Relaxed structures: TaRuCo2

In TaRuCo2, every Co atom was replaced by Ni or Cu. Each began in the structure of TaRuCo2, and the atoms and the lattice relaxed within its symmetry.

TaRuCo2 (P4/mmm), relaxed in RPBE (Quantum ESPRESSO):
{"group": "P4/mmm", "cell": {"a": 3.756, "c": 3.744}, "sites": [["Co", "2e", 0, 0.5, 0.5], ["Ru", "1c", 0.5, 0.5, 0], ["Ta", "1a", 0, 0, 0]]}

TaRuCo2 (P4/mmm), relaxed in SCAN (VASP):
{"group": "P4/mmm", "cell": {"a": 3.689, "c": 3.678}, "sites": [["Co", "2e", 0, 0.5, 0.5], ["Ru", "1c", 0.5, 0.5, 0], ["Ta", "1a", 0, 0, 0]]}

TaRuNi2 (P4/mmm), relaxed in RPBE (Quantum ESPRESSO):
{"group": "P4/mmm", "cell": {"a": 3.733, "c": 3.863}, "sites": [["Ni", "2e", 0, 0.5, 0.5], ["Ru", "1c", 0.5, 0.5, 0], ["Ta", "1a", 0, 0, 0]]}

TaRuCu2 (P4/mmm), relaxed in RPBE (Quantum ESPRESSO):
{"group": "P4/mmm", "cell": {"a": 3.716, "c": 4.113}, "sites": [["Cu", "2e", 0, 0.5, 0.5], ["Ru", "1c", 0.5, 0.5, 0], ["Ta", "1a", 0, 0, 0]]}

TaRuCu2 (P4/mmm), relaxed in MS2 (GPAW):
{"group": "P4/mmm", "cell": {"a": 3.675, "c": 3.965}, "sites": [["Cu", "2e", 0, 0.5, 0.5], ["Ru", "1c", 0.5, 0.5, 0], ["Ta", "1a", 0, 0, 0]]}
